Magnetic moments of SmCrGe (Pnma)

The starting structure is that of HfFeSi (Pnma), with Hf replaced by Sm, Fe replaced by Cr, and Si replaced by Ge.

VASP relaxed the atoms and the lattice in PBE, with PBE PAW potentials (Cr_pv, Ge_d, Sm_3), a 520 eV cutoff, Gaussian smearing of 0.1 eV and 4×6×4 k-points along the computed cell's own vectors. The spins are collinear and spin–orbit coupling is left out, so no moment has an orbital part. An atom's moment is the part within a sphere round it, so the atoms' moments needn't add up to the cell's. In a test, such moments on V to Ni lay typically 0.2 to 0.4 μB from measured ordered moments. In a test, a search of spin orders like the one below ended with antiparallel spins for three in four known antiferromagnets, and with parallel ones for seven in eight ferromagnets.

Computing times, on virtual CPUs of a shared server
Method | k-points | Work | Runs | Total CPU time
PBE (VASP) | 4×6×4 | 1 cell of 12 atoms, relaxed | 13 | 8.4 h
A total includes any relaxation, mostly from another method's geometry, and further runs for band edges, spin states, other properties or references, whose cells and meshes can differ.

The 4f electrons of Sm are frozen in the core, as in Sm³⁺, so no computed moment includes theirs. By Hund's rules the free ion has 0.71 μB, from spin and orbit together, and a crystal's field can lower that. The PBE formation energy is against the pure elements, each relaxed by the same method, and has no fitted corrections. In a test on known compounds, such values lay typically 0.05 eV per atom from measured enthalpies, and over 0.18 in one case of ten. It doesn't show whether the crystal is stable against other compounds.

The crystal is orthorhombic (Pnma). Its 12-atom cell in POSCAR format:
SmCrGe
1.0
7.2322 0 0
0 4.1662 0
0 0 8.3923
Cr Ge Sm
4 4 4
Direct
0.1163 0.25 0.9511
0.6163 0.25 0.5489
0.8837 0.75 0.0489
0.3837 0.75 0.4511
0.2629 0.25 0.6257
0.7629 0.25 0.8743
0.7371 0.75 0.3743
0.2371 0.75 0.1257
0.0359 0.25 0.3212
0.5359 0.25 0.1788
0.9641 0.75 0.6788
0.4641 0.75 0.8212

Spin moments in μB, without the 4f electrons of Sm, in the same order of atoms:
PBE: 3.23 3.23 −3.23 −3.23 0.01 0.01 −0.01 −0.01 −0.01 −0.01 0.01 0.01

Property | Method and value
Net spin moment of the 12-atom cell, without the 4f electrons of Sm | PBE gives 0.00 μB
Formation energy | PBE gives −0.377 eV/atom
Volume | PBE gives 21.07 Å³ per atom

In PBE the state given has antiparallel spins that cancel, and no gap or one of under 0.1 eV. Its spins started with sizes of 3 μB on Cr. The crystal was first relaxed from a start with parallel spins, and two other patterns of signs were then tried at that geometry. The lower lay 24 meV per atom of Cr below the first state, so it was relaxed in its turn and is the one given. The first had parallel spins, with a net moment of 12.89 μB for this cell. An order that wasn't tried may lie lower. The relaxation kept the symmetry of the atoms and their starting spins. Any distortions of under 0.02 Å were then averaged out.